Relaxed structures: TaNbO5

In TaNbO5, every Nb atom was replaced by V or Sb. Each began in the structure of TaNbO5, and the atoms and the lattice relaxed within its symmetry.

TaNbO5 (Cmcm), unstable to distortion according to a learned potential, relaxed in r2SCAN (VASP):
{"group": "Cmcm", "cell": {"a": 7.42, "b": 9.579, "c": 7.423}, "sites": [["Nb", "4c", 0, 0.4503, 0.75], ["O", "4a", 0, 0, 0], ["O", "4b", 0, 0.5, 0], ["O", "4c", 0, 0.2524, 0.75], ["O", "8g", 0.2469, 0.4907, 0.25], ["Ta", "4c", 0, 0.056, 0.75]]}

TaNbO5 (Cmcm), unstable to distortion according to a learned potential, relaxed in PBEsol (Quantum ESPRESSO):
{"group": "Cmcm", "cell": {"a": 7.404, "b": 9.589, "c": 7.409}, "sites": [["Nb", "4c", 0, 0.4503, 0.75], ["O", "4a", 0, 0, 0], ["O", "4b", 0, 0.5, 0], ["O", "4c", 0, 0.2529, 0.75], ["O", "8g", 0.2465, 0.4893, 0.25], ["Ta", "4c", 0, 0.0568, 0.75]]}

TaVO5 (Cmcm), unstable to distortion according to a learned potential, relaxed in r2SCAN (VASP):
{"group": "Cmcm", "cell": {"a": 7.005, "b": 8.953, "c": 7.081}, "sites": [["O", "4a", 0, 0, 0], ["O", "4b", 0, 0.5, 0], ["O", "4c", 0, 0.2978, 0.75], ["O", "8g", 0.2211, 0.4051, 0.25], ["Ta", "4c", 0, 0.0917, 0.75], ["V", "4c", 0, 0.4985, 0.25]]}

TaSbO5 (Cmcm), unstable to distortion according to a learned potential, relaxed in r2SCAN (VASP):
{"group": "Cmcm", "cell": {"a": 7.446, "b": 9.205, "c": 7.439}, "sites": [["O", "4a", 0, 0, 0], ["O", "4b", 0, 0.5, 0], ["O", "4c", 0, 0.2682, 0.75], ["O", "8g", 0.2429, 0.4585, 0.25], ["Sb", "4c", 0, 0.4762, 0.75], ["Ta", "4c", 0, 0.0665, 0.75]]}

TaVO5 (Cmcm), held on the lattice of TaNbO5, relaxed in r2SCAN (VASP):
{"group": "Cmcm", "cell": {"a": 7.42, "b": 9.578, "c": 7.424}, "sites": [["O", "4a", 0, 0, 0], ["O", "4b", 0, 0.5, 0], ["O", "4c", 0, 0.2714, 0.75], ["O", "8g", 0.2354, 0.4713, 0.25], ["Ta", "4c", 0, 0.0707, 0.75], ["V", "4c", 0, 0.4663, 0.75]]}
